Computed properties of La3NPBi (P21/m)

The starting structure is a calculated one from the Alexandria database (agm005037674).

How was it computed?
Structure relaxed by r2SCAN in our DFT code. Also run on that structure: r2SCAN+D3(BJ)-ATM+SOC (our DFT code). Relaxed separately: PBEsol (our DFT code).

Computing times, on virtual CPUs of a shared AMD EPYC server
Method | k-points | One run
r2SCAN (our DFT code) | 4×8×4 | 2.1 min on 2 CPUs
r2SCAN (VASP) | 4×8×4 | not given
PBEsol (our DFT code) | 4×8×4 | 1.8 min on 1 CPU
r2SCAN+D3(BJ)-ATM+SOC (our DFT code) | 4×8×4 | 3.2 min on 4 CPUs
HSE06 (our DFT code) | 4×8×4 | 3 min on 8 CPUs
One run is the wall time to compute the 12-atom cell from scratch, at fixed geometry with those k-points, plus any analysis of its bands, orbitals and charges, which differs between methods.

The formation energy's elemental references include orthorhombic P. The density of states is a broadened average over interpolated bands, and can be 20% or more from the value at the Fermi level itself.

Where are the atoms?
data_La3NPBi
_symmetry_space_group_name_H-M 'P21/m'
_symmetry_Int_Tables_number 11
_cell_length_a 9.105
_cell_length_b 4.379
_cell_length_c 9.714
_cell_angle_alpha 90
_cell_angle_beta 103.85
_cell_angle_gamma 90
loop_
_atom_site_label
_atom_site_fract_x
_atom_site_fract_y
_atom_site_fract_z
N1 0.5877 0.75 0.104
P1 0.8436 0.25 0.3543
La1 0.0645 0.75 0.3415
La2 0.663 0.25 0.0237
La3 0.3938 0.25 0.6621
Bi1 0.3063 0.25 0.27

What does the calculation predict?
Property | Method and value
Formation energy (eV/atom) | r2SCAN gives −1.517, PBEsol gives −1.293
Volume per atom (Å³) | r2SCAN gives 31.34, PBEsol gives 29.76
Bulk modulus (GPa) | PBEsol gives 37
Density of states within 0.4 eV of E_F (states/eV per atom) | r2SCAN gives 0.10, PBEsol gives 0.18, r2SCAN+D3(BJ)-ATM+SOC gives 0.14
Shear modulus (GPa) | PBEsol gives 24
Debye temperature from elasticity (K) | PBEsol gives 210

It has no band gap in r2SCAN, and the states at the Fermi level are mainly La d and Bi p.

What is known of its stability?
At 0 K, PBEsol finds no imaginary vibration at the zone centre.